Computed properties of Mg3Hg2S4Te (Imm2)

Mg3Hg2S4Te was modelled from Cd3Hg2S4Te (Imm2; itself made from Cd5S4Te by substitution) by replacing Cd by Mg.

Method
HSE06: hybrid DFT (VASP), gave the structure
r2SCAN: meta-GGA DFT (VASP), relaxed for itself
PET-OMat-S: machine-learned potential, relaxed for itself

Computing times, on virtual CPUs of a shared Intel Xeon server
Method | k-points | One run
HSE06 (VASP) | 3×3×3 | 3.5 min on 12 CPUs
r2SCAN (VASP) | 7×7×7 | 4.5 min on 6 CPUs
TPSS (VASP) | 7×7×7 | 23 min on 2 CPUs
mTASK (VASP) | 7×7×7 | 12 min on 2 CPUs
PET-OMat-S | n/a | under 1 s on 1 CPU
One run is the wall time to compute the 10-atom cell from scratch, at fixed geometry with those k-points, plus any analysis of its bands, orbitals and charges, which differs between methods. Semilocal runs correct the energies, forces and stresses of HSE06 (VASP) for a coarse k-mesh, and a single run's time leaves them out.

Spin-orbit coupling is left out of the properties listed below, though the crystal holds Hg and Te. The formation energy's elemental references include the S8 molecule. The HSE06 k-mesh is coarse, which can put its gap about 0.1 eV off.

Properties
Property | HSE06 | r2SCAN | PET-OMat-S
Band gap (eV) | 1.17 | 0.73 | n/a
Formation energy (eV/atom) | −0.938 | −0.977 | −0.822
Volume per atom (Å³) | 25.71 | 25.72 | 26.44
Bulk modulus (GPa) | n/a | n/a | 48
Harmonic-mean electron mass (m_e) | n/a | 0.174 | n/a
Harmonic-mean hole mass (m_e) | n/a | 0.52 | n/a

In HSE06 the gap is indirect. PBEsol in the program VASP disagrees on the band gap, giving 0.40 eV. mTASK in the program VASP disagrees on the band gap, giving 1.49 eV.

Stability
At 0 K, PET-OMat-S finds no imaginary vibration in a supercell of 40 atoms.

Structure
The crystal is orthorhombic (Imm2). Its primitive cell in POSCAR format:
Mg3Hg2S4Te
1.0
0 -4.2178 0
-4.2139 0 0
2.107 -2.1089 -14.4634
S Mg Te Hg
4 3 1 2
Direct
0.6441 0.8559 0.7118
0.0419 0.4581 0.9161
0.4529 0.0471 0.0942
0.8638 0.6362 0.2724
0.1887 0.8113 0.6227
0.9972 0.0028 0.0056
0.4077 0.5923 0.1846
0.2493 0.2507 0.5013
0.812 0.188 0.376
0.5923 0.4077 0.8153